Monoclinic Pd2SeS3 from first principles

The starting structure is that of PdS2 (Pbca), with 1/4 of the S replaced by Se in one ordered arrangement.

r2SCAN+rVV10: meta-GGA DFT (our DFT code), gave the structure
rVV10: plane-wave DFT (our DFT code), relaxed for itself
MS2: meta-GGA DFT (VASP), at the r2SCAN+rVV10 geometry

Computing times, on virtual CPUs of a shared AMD EPYC server
Method | k-points | One run
r2SCAN+rVV10 (our DFT code) | 5×5×4 | 2.3 min on 1 CPU
r2SCAN+rVV10 (VASP) | 5×5×4 | not given
rVV10 (our DFT code) | 5×5×4 | 84 s on 1 CPU
MS2 (VASP) | 5×5×4 | not given
OFR2 (VASP) | 5×5×4 | not given
HSE06 (our DFT code) | 5×5×4 | 2.6 min on 4 CPUs
One run is the wall time to compute the 12-atom cell from scratch, at fixed geometry with those k-points, plus any analysis of its bands, orbitals and charges, which differs between methods.

The formation energy's elemental references include the S8 molecule. The density of states is a broadened average over interpolated bands, and can be 20% or more from the value at the Fermi level itself.

Monoclinic, P21 (No. 4), with a = 5.646 Å, b = 5.546 Å, c = 7.591 Å, β = 90.1°
S 2a (0.136, 0.100, 0.088), 2a (0.361, 0.402, 0.577), 2a (0.138, 0.615, 0.421)
Se 2a (0.638, 0.388, 0.097)
Pd 2a (0.250, 0.008, 0.500), 2a (0.242, 0.488, 0.999)

Band gap (eV): r2SCAN+rVV10 gives 0.00, rVV10 gives 0.00, MS2 gives 0.21
Formation energy (eV/atom): r2SCAN+rVV10 gives −0.385, rVV10 gives −0.340
Volume per atom (Å³): r2SCAN+rVV10 gives 19.81, rVV10 gives 20.47
Bulk modulus (GPa): rVV10 gives 46
Density of states within 0.4 eV of E_F (states/eV per atom): r2SCAN+rVV10 gives 0.13, rVV10 gives 0.22
Shear modulus (GPa): rVV10 gives 22
Debye temperature from elasticity (K): rVV10 gives 248
Highest phonon at Γ (cm⁻¹): rVV10 gives 430

It has no band gap in r2SCAN+rVV10, and the states at the Fermi level are mainly S p and Pd d.

At 0 K, rVV10 finds no imaginary vibration at the zone centre.